Relaxed structures: PtNiAl3

One point defect at a time was put into strained PtNiAl3: Pt vacancy; N interstitial. The perfect cell has 30 atoms. Its lattice was held, and the atoms relaxed.

PtNiAl3 (Cm), under -0.5% of biaxial strain in the (11-20) plane, relaxed in r2SCAN+rVV10:
{"group": "Cm", "cell": {"a": 7.081, "b": 4.117, "c": 5.015, "beta": 90.0}, "sites": [["Al", "2a", 0.1675, 0.5, 0.637], ["Al", "2a", 0.333, 0, 0.3477], ["Al", "2a", 0.4997, 0.5, 0.0204], ["Ni", "2a", 0.1665, 0.5, 0.1516], ["Pt", "2a", 0.3334, 0, 0.8434]]}

A neutral Pt vacancy in PtNiAl3 (Cm), under -0.5% of biaxial strain in the (11-20) plane, 30-atom cell, relaxed in PBEsol:
29
Lattice="0 -7.0808 0 0 -3.5404 -6.1864 10.0296 0 0" pbc="T T T"
Al 5.113 -7.027 -4.215
Al 1.75 -9.437 -4.126
Pt 4.239 -9.441 -4.128
Al 6.762 -9.439 -4.124
Al 0.1 -7.077 -4.125
Ni 0.785 -4.725 -4.138
Al 3.221 -4.723 -4.114
Ni 5.75 -4.708 -4.104
Al 8.196 -4.738 -4.142
Pt 9.255 -2.361 -4.125
Al 3.221 -8.264 -2.073
Ni 5.75 -8.248 -2.082
Al 1.75 -5.896 -2.06
Pt 4.239 -5.9 -2.058
Al 6.762 -5.898 -2.063
Pt 9.255 -5.901 -2.062
Al 0.1 -3.536 -2.061
Al 5.113 -3.486 -1.972
Ni 0.785 -1.185 -2.049
Al 8.196 -1.198 -2.044
Al 0.101 -7.079 0
Ni 0.785 -4.703 0
Al 3.223 -4.727 0
Ni 5.75 -4.745 0
Al 8.196 -4.707 0
Al 1.796 -2.354 0
Al 6.635 -2.361 0
Pt 9.232 -2.36 0
Al 5.105 -0.111 0

A neutral Pt vacancy in PtNiAl3 (Cm), under -0.5% of biaxial strain in the (11-20) plane, 30-atom cell, relaxed in r2SCAN+rVV10:
29
Lattice="0 -7.0808 0 0 -3.5404 -6.1751 10.0296 0 0" pbc="T T T"
Al 5.127 -7.032 -4.199
Al 1.745 -9.438 -4.118
Pt 4.231 -9.441 -4.12
Al 6.76 -9.439 -4.116
Al 0.098 -7.078 -4.118
Ni 0.788 -4.727 -4.131
Al 3.222 -4.719 -4.103
Ni 5.752 -4.711 -4.102
Al 8.197 -4.736 -4.134
Pt 9.25 -2.361 -4.117
Al 3.222 -8.26 -2.072
Ni 5.752 -8.251 -2.073
Al 1.745 -5.897 -2.057
Pt 4.231 -5.9 -2.055
Al 6.76 -5.899 -2.059
Pt 9.25 -5.901 -2.058
Al 0.098 -3.537 -2.057
Al 5.127 -3.491 -1.976
Ni 0.788 -1.186 -2.045
Al 8.197 -1.196 -2.041
Al 0.1 -7.079 0
Ni 0.788 -4.703 0
Al 3.223 -4.733 0
Ni 5.753 -4.739 0
Al 8.197 -4.706 0
Al 1.783 -2.356 0
Al 6.632 -2.361 0
Pt 9.225 -2.36 0
Al 5.122 -0.099 0

A neutral N interstitial in PtNiAl3 (Cm), under -0.5% of biaxial strain in the (11-20) plane, 30-atom cell, relaxed in PBEsol:
31
Lattice="0 -7.0808 0 0 -3.5404 -6.1864 10.0296 0 0" pbc="T T T"
Pt 4.319 -5.945 -6.173
Al 1.821 -5.811 -6.155
Al 1.78 -9.484 -4.208
Al 6.793 -9.469 -4.179
Al 0.088 -7.092 -4.203
Al 8.247 -4.743 -4.195
Pt 9.276 -2.408 -4.208
Al 5.197 -7.094 -4.131
Ni 0.795 -4.778 -4.121
Al 3.242 -4.758 -4.108
Ni 5.823 -4.723 -4.149
Pt 4.245 -2.363 -4.127
Ni 0.601 -8.386 -2.29
Ni 5.828 -8.272 -2.085
Pt 4.318 -5.87 -2.094
Al 6.813 -5.92 -2.089
Pt 9.285 -5.927 -2.116
Al 0.088 -3.597 -2.112
Al 5.197 -3.536 -2.079
Al 8.212 -1.213 -2.106
Al 1.82 -5.919 -1.969
Al 3.349 -1.175 -2.036
N 1.84 -0.613 -1.066
Al 0.237 -7.116 -0.071
Ni 0.796 -4.683 -0.051
Al 5.168 -7.086 -0.012
Al 8.249 -4.783 -0.049
Al 3.243 -4.7 -0.018
Ni 5.826 -4.739 -0.017
Al 6.813 -2.369 -0.032
Pt 9.284 -2.391 -0.049

A neutral N interstitial in PtNiAl3 (Cm), under -0.5% of biaxial strain in the (11-20) plane, 30-atom cell, relaxed in r2SCAN+rVV10:
31
Lattice="0 -7.0808 0 0 -3.5404 -6.1751 10.0296 0 0" pbc="T T T"
Pt 4.317 -5.942 -6.158
Al 1.822 -5.802 -6.142
Al 1.775 -9.486 -4.202
Al 6.788 -9.469 -4.17
Al 0.088 -7.094 -4.2
Al 8.25 -4.741 -4.191
Pt 9.266 -2.411 -4.205
Al 5.196 -7.094 -4.12
Ni 0.801 -4.78 -4.116
Al 3.244 -4.755 -4.095
Ni 5.829 -4.723 -4.138
Pt 4.237 -2.36 -4.114
Ni 0.592 -8.394 -2.297
Ni 5.832 -8.271 -2.079
Pt 4.315 -5.868 -2.085
Al 6.812 -5.919 -2.085
Pt 9.282 -5.93 -2.114
Al 0.087 -3.602 -2.112
Al 5.196 -3.534 -2.072
Al 8.209 -1.212 -2.103
Al 1.821 -5.922 -1.957
Al 3.358 -1.166 -2.021
N 1.834 -0.624 -1.085
Al 0.247 -7.12 -0.074
Al 8.251 -4.784 -0.051
Ni 0.802 -4.686 -0.053
Pt 9.281 -2.392 -0.052
Al 5.174 -7.083 -0.007
Al 3.246 -4.694 -0.014
Ni 5.83 -4.737 -0.014
Al 6.812 -2.371 -0.032
